Relaxed structures: Li2TaNbS6

A uniaxial stress strained Li2TaNbS6 along [0001]. Positive strain is tensile. Indices refer to the conventional cell of the ordered crystal (R-3). The atoms and the rest of the lattice relaxed, so that the only stress is the imposed one.

Li2TaNbS6 (R-3), -0.5% uniaxial strain along [0001], relaxed in PBEsol (VASP):
{"group": "R-3", "cell": {"a": 6.228, "c": 16.439}, "sites": [["Li", "6c", 0, 0, 0.1874], ["Nb", "3b", 0, 0, 0.5], ["S", "18f", 0.0003, 0.6392, 0.2508], ["Ta", "3a", 0, 0, 0]]}

Li2TaNbS6 (R-3), -1% uniaxial strain along [0001], relaxed in PBEsol (VASP):
{"group": "R-3", "cell": {"a": 6.239, "c": 16.356}, "sites": [["Li", "6c", 0, 0, 0.188], ["Nb", "3b", 0, 0, 0.5], ["S", "18f", 0.0003, 0.3612, 0.2508], ["Ta", "3a", 0, 0, 0]]}

Li2TaNbS6 (R-3), -1.5% uniaxial strain along [0001], relaxed in PBEsol (VASP):
{"group": "R-3", "cell": {"a": 6.251, "c": 16.273}, "sites": [["Li", "6c", 0, 0, 0.1886], ["Nb", "3b", 0, 0, 0.5], ["S", "18f", 0.0002, 0.3613, 0.2508], ["Ta", "3a", 0, 0, 0]]}

Li2TaNbS6 (R-3), -1.5% uniaxial strain along [0001], other dimensions held, relaxed in PBEsol (VASP):
{"group": "R-3", "cell": {"a": 6.217, "c": 16.273}, "sites": [["Li", "6c", 0, 0, 0.1873], ["Nb", "3b", 0, 0, 0.5], ["S", "18f", 0.0008, 0.3592, 0.251], ["Ta", "3a", 0, 0, 0]]}
